Relaxed structures: LuF3

Films of LuF3 with (11-20) faces were cut to different thicknesses. Each has the bulk's composition, and bare surfaces. The in-plane lattice was held at the bulk's, and all atoms relaxed.

LuF3 (P-3m1), relaxed in r2SCAN (VASP):
{"group": "P-3m1", "cell": {"a": 3.872, "c": 4.283}, "sites": [["F", "1a", 0, 0, 0], ["F", "2d", "1/3", "2/3", 0.6097], ["Lu", "1b", 0, 0, 0.5]]}

The (11-20) surface of LuF3 (P-3m1), 3.9 Å film, relaxed in r2SCAN (VASP):
8
Lattice="4.2829 0 0 0 6.7065 0 0 0 14.9339" pbc="T T F"
F 2.141 1.679 6.13
F 2.141 5.028 6.13
F 0 0 7.462
Lu 2.141 0 7.464
F 0 3.353 7.472
Lu 2.141 3.353 7.47
F 2.141 1.674 8.804
F 2.141 5.032 8.804

The (11-20) surface of LuF3 (P-3m1), 3.9 Å film, relaxed in PBEsol (GPAW):
8
Lattice="4.2671 0 0 0 6.6905 0 0 0 14.9339" pbc="T T F"
F 2.134 1.673 6.134
F 2.134 5.018 6.134
F 0 0 7.467
Lu 2.134 0 7.467
F 0 3.345 7.467
Lu 2.134 3.345 7.467
F 2.134 1.672 8.8
F 2.134 5.018 8.8

The (11-20) surface of LuF3 (P-3m1), 5.8 Å film, relaxed in r2SCAN (VASP):
12
Lattice="4.2829 0 0 0 6.7065 0 0 0 16.8678" pbc="T T F"
F 0 3.353 5.946
Lu 2.141 3.353 6.641
F 1.8 1.274 6.691
F 2.483 5.432 6.691
F 0 0 8.434
Lu 2.141 0 8.434
F 3.125 2.615 8.434
F 1.158 4.092 8.434
F 1.8 1.274 10.177
Lu 2.141 3.353 10.226
F 2.483 5.432 10.177
F 0 3.353 10.922

The (11-20) surface of LuF3 (P-3m1), 5.8 Å film, relaxed in PBEsol (GPAW):
12
Lattice="4.2671 0 0 0 6.6905 0 0 0 16.8678" pbc="T T F"
F 0 3.345 5.957
F 1.807 1.271 6.696
Lu 2.134 3.345 6.655
F 2.46 5.42 6.696
F 0 0 8.434
Lu 2.134 0 8.434
F 3.121 2.62 8.434
F 1.146 4.071 8.434
F 1.807 1.271 10.171
Lu 2.134 3.345 10.213
F 2.46 5.42 10.171
F 0 3.345 10.911

The (11-20) surface of LuF3 (P-3m1), 7.7 Å film, relaxed in r2SCAN (VASP):
16
Lattice="4.2829 0 0 0 6.7065 0 0 0 18.8016" pbc="T T F"
F 0 3.353 6.356
F 1.936 1.29 6.452
F 2.347 5.416 6.452
Lu 2.141 3.353 6.84
F 0 0 8.067
Lu 2.141 0 8.192
F 2.807 2.301 8.619
F 1.476 4.406 8.619
F 1.476 1.053 10.183
F 2.807 5.654 10.183
Lu 2.141 3.353 10.609
F 0 3.353 10.735
Lu 2.141 0 11.962
F 2.347 2.063 12.35
F 1.936 4.644 12.35
F 0 0 12.446

The (11-20) surface of LuF3 (P-3m1), 7.7 Å film, relaxed in PBEsol (GPAW):
16
Lattice="4.2671 0 0 0 6.6905 0 0 0 18.8016" pbc="T T F"
F 0 3.345 6.38
F 1.931 1.292 6.457
F 2.336 5.398 6.457
Lu 2.134 3.345 6.868
F 0 0 8.055
Lu 2.134 0 8.181
F 2.799 2.297 8.628
F 1.468 4.394 8.628
F 1.468 1.049 10.173
F 2.799 5.642 10.173
Lu 2.134 3.345 10.621
F 0 3.345 10.746
Lu 2.134 0 11.933
F 2.336 2.053 12.345
F 1.931 4.637 12.345
F 0 0 12.422
